Relaxed structures: Kr

The crystal structure of Kr was changed from hcp to bcc, C2/m or fcc. The composition was held, and the atoms and the lattice relaxed within each structure's symmetry.

Kr (P63/mmc), relaxed in rev-vdW-DF2 (VASP) (doubtful: two programs disagree under rev-vdW-DF2):
{"group": "P6_3/mmc", "cell": {"a": 4.008, "c": 6.543}, "sites": [["Kr", "2c", "1/3", "2/3", 0.25]]}

Kr (P63/mmc), relaxed in r2SCAN+D3(BJ) (VASP) (doubtful: two programs disagree under rev-vdW-DF2):
{"group": "P6_3/mmc", "cell": {"a": 3.984, "c": 6.507}, "sites": [["Kr", "2c", "1/3", "2/3", 0.25]]}

Kr (P63/mmc), relaxed in r2SCAN+rVV10 (VASP):
{"group": "P6_3/mmc", "cell": {"a": 3.936, "c": 6.428}, "sites": [["Kr", "2c", "1/3", "2/3", 0.25]]}

Kr (Im-3m), relaxed in HSE06+D3 (VASP):
{"group": "Im-3m", "cell": {"a": 4.803}, "sites": [["Kr", "2a", 0, 0, 0]]}

Kr (Im-3m), relaxed in rev-vdW-DF2 (VASP):
{"group": "Im-3m", "cell": {"a": 4.531}, "sites": [["Kr", "2a", 0, 0, 0]]}

Kr (Im-3m), relaxed in r2SCAN+D3(BJ) (VASP):
{"group": "Im-3m", "cell": {"a": 4.507}, "sites": [["Kr", "2a", 0, 0, 0]]}

Kr (R-3m), relaxed in rev-vdW-DF2 (VASP) (doubtful: two programs disagree under rev-vdW-DF2):
{"group": "R-3m", "cell": {"a": 4.011, "c": 29.424}, "sites": [["Kr", "3a", 0, 0, 0], ["Kr", "6c", 0, 0, 0.2222]]}

Kr (R-3m), relaxed in r2SCAN+D3(BJ) (VASP) (doubtful: two programs disagree under rev-vdW-DF2):
{"group": "R-3m", "cell": {"a": 3.985, "c": 29.276}, "sites": [["Kr", "3a", 0, 0, 0], ["Kr", "6c", 0, 0, 0.2223]]}

Kr (Fm-3m), relaxed in HSE06+D3 (VASP):
{"group": "Fm-3m", "cell": {"a": 6.031}, "sites": [["Kr", "4a", 0, 0, 0]]}

Kr (Fm-3m), relaxed in rev-vdW-DF2 (VASP):
{"group": "Fm-3m", "cell": {"a": 5.669}, "sites": [["Kr", "4a", 0, 0, 0]]}

Kr (Fm-3m), relaxed in r2SCAN+D3(BJ) (VASP):
{"group": "Fm-3m", "cell": {"a": 5.635}, "sites": [["Kr", "4a", 0, 0, 0]]}

Kr (Fm-3m), relaxed in LDA (GPAW):
{"group": "Fm-3m", "cell": {"a": 5.326}, "sites": [["Kr", "4a", 0, 0, 0]]}

Kr (Fm-3m), relaxed in r2SCAN+rVV10 (VASP):
{"group": "Fm-3m", "cell": {"a": 5.566}, "sites": [["Kr", "4a", 0, 0, 0]]}
